Relaxed structures: Al2Te3

In Al2Te3, a fraction x of the Te atoms was replaced by S. Every composition used one cell of 10 atoms with 6 of these sites, and the atoms and the lattice relaxed.

Al2Te3 (Cc), relaxed in LDA (SIESTA):
{"group": "Cc", "cell": {"a": 7.184, "b": 12.536, "c": 7.172, "beta": 108.76}, "sites": [["Al", "4a", 0.4701, 0.2493, 0.9966], ["Al", "4a", 0.4994, 0.4131, 0.4999], ["Te", "4a", 0.3254, 0.4227, 0.1117], ["Te", "4a", 0.3614, 0.2341, 0.6067], ["Te", "4a", 0.3739, 0.0801, 0.1454]]}

Al2Te2S (P1), relaxed in PBEsol (our DFT code):
10
Lattice="3.3838 -6.0462 0.0148 3.5815 6.1589 0.0325 -2.1575 -0.0265 6.4465" pbc="T T T"
Al 3.759 3.229 0.142
Te 3.644 -0.863 2.357
Te 0.397 0.889 2.547
S 3.812 3.205 2.478
Al 2.449 -2.967 3.19
Al 2.563 4.952 3.387
Te 2.528 1.1 5.484
S -0.931 -1.072 5.685
Te 2.403 -2.864 5.831
Al 1.312 -5.207 6.389

Al2TeS2 (Cc), relaxed in PBEsol (our DFT code):
{"group": "Cc", "cell": {"a": 6.732, "b": 11.676, "c": 6.446, "beta": 109.26}, "sites": [["Al", "4a", 0.4766, 0.2572, 0.9896], ["Al", "4a", 0.4794, 0.4161, 0.4888], ["S", "4a", 0.3462, 0.2573, 0.6102], ["S", "4a", 0.3529, 0.4209, 0.1089], ["Te", "4a", 0.3751, 0.082, 0.1629]]}

Al2TeS2 (Cc), relaxed in LDA (SIESTA):
{"group": "Cc", "cell": {"a": 6.655, "b": 11.55, "c": 6.422, "beta": 109.08}, "sites": [["Al", "4a", 0.4775, 0.2573, 0.9897], ["Al", "4a", 0.4787, 0.4161, 0.4886], ["S", "4a", 0.3461, 0.4208, 0.1081], ["S", "4a", 0.3503, 0.2535, 0.6094], ["Te", "4a", 0.3777, 0.0797, 0.1646]]}

Al4TeS5 (P1), relaxed in PBEsol (our DFT code):
10
Lattice="3.2331 -5.7067 0.0034 3.3378 5.7661 0.0165 -2.0581 -0.0115 6.0174" pbc="T T T"
Al 3.256 -4.735 0.048
Al 3.509 2.871 0.061
Te 3.335 -0.82 2.025
S 0.221 0.9 2.336
S 3.483 2.892 2.37
Al 2.389 4.8 3.05
Al 2.369 -2.908 3.055
S 2.518 1.141 5.231
S 2.47 -2.965 5.35
S -0.929 -0.937 5.333

Al2S3 (Cc), relaxed in r2SCAN (our DFT code):
{"group": "Cc", "cell": {"a": 6.413, "b": 11.264, "c": 6.36, "beta": 108.68}, "sites": [["Al", "4a", 0.4682, 0.247, 0.996], ["Al", "4a", 0.4997, 0.4157, 0.4989], ["S", "4a", 0.3483, 0.2539, 0.6154], ["S", "4a", 0.3565, 0.4201, 0.119], ["S", "4a", 0.3576, 0.0903, 0.1311]]}

Al2S3 (Cc), relaxed in PBEsol (our DFT code):
{"group": "Cc", "cell": {"a": 6.356, "b": 11.152, "c": 6.317, "beta": 108.75}, "sites": [["Al", "4a", 0.0002, 0.0844, 0.999], ["Al", "4a", 0.4683, 0.2468, 0.9963], ["S", "4a", 0.3477, 0.4204, 0.1166], ["S", "4a", 0.3516, 0.2492, 0.6128], ["S", "4a", 0.3623, 0.0872, 0.1356]]}

Al2S3 (Cc), relaxed in LDA (SIESTA):
{"group": "Cc", "cell": {"a": 6.282, "b": 10.978, "c": 6.267, "beta": 108.9}, "sites": [["Al", "4a", 0.4699, 0.2461, 0.9971], ["Al", "4a", 0.4994, 0.4158, 0.4992], ["S", "4a", 0.3388, 0.42, 0.1145], ["S", "4a", 0.3559, 0.2444, 0.6113], ["S", "4a", 0.3663, 0.083, 0.1382]]}
